Computed properties of TaWPt6 (P-6m2)

TaWPt6 was derived from VWPt6 (P-6m2) by replacing V by Ta.

How was it computed?
r2SCAN: meta-GGA DFT (our DFT code), gave the structure
HSE06: hybrid DFT (our DFT code), relaxed for itself

Computing times, on virtual CPUs of a shared AMD EPYC server
Method | k-points | One run
r2SCAN (our DFT code) | 8×8×9 | 61 s on 1 CPU
mBEEF (VASP) | 8×8×9 | not given
SCAN (VASP) | 8×8×9 | not given
HSE06 (our DFT code) | 7×7×7 | 39 s on 8 CPUs
HISS+SOC (our DFT code) | 7×7×7 | 3.2 min on 16 CPUs
One run is the wall time to compute the 8-atom cell from scratch, at fixed geometry with those k-points, plus any analysis of its bands, orbitals and charges, which differs between methods.

The resistivity is only the part that phonons cause in a perfect, ordered crystal, by the Boltzmann equation with harmonic phonons and no thermal expansion. In tests, half of 74 compounds measured 1.1 to 2 times r2SCAN's value, or 1.2 to 2.1 times PBEsol's, in part from their defects. A quarter measured more, carbides often several times as much, and a few about a third less than was computed. Spin-orbit coupling is left out, and can matter with Pt or Ta or W: in tests with Ta, W, Re, Ir and Pt, leaving it out put the resistivity 4 to 36% low. The mean over directions is the inverse of the mean conductivity, and is near a polycrystal's value. HSE06 tends to make a metal's bands too wide and its moments too large, so a GGA is often nearer to measurement.

Where are the atoms?
The crystal is hexagonal (P-6m2). Its primitive cell in POSCAR format:
TaWPt6
1.0
5.5376 0 0
-2.7688 4.7957 0
0 0 4.6496
Ta W Pt
1 1 6
Direct
0 0 0
0.3333 0.6667 0.5
0.4951 0.5049 0
0.0098 0.5049 0
0.4951 0.9902 0
0.8359 0.1641 0.5
0.3283 0.1641 0.5
0.8359 0.6717 0.5

What does the calculation predict?
Method | Formation energy (eV/atom) | Volume per atom (Å³) | Resistivity from phonons at 300 K (mean over directions), in μΩ cm
r2SCAN | −0.486 | 15.44 | 24.9
HSE06 | −0.570 | 15.30 | n/a

It has no band gap in r2SCAN, and the states at the Fermi level are mainly Pt d and W d. It has none in HSE06 or HISS+SOC either.

What is known of its stability?
At 0 K, r2SCAN finds no imaginary vibration in a supercell of 96 atoms.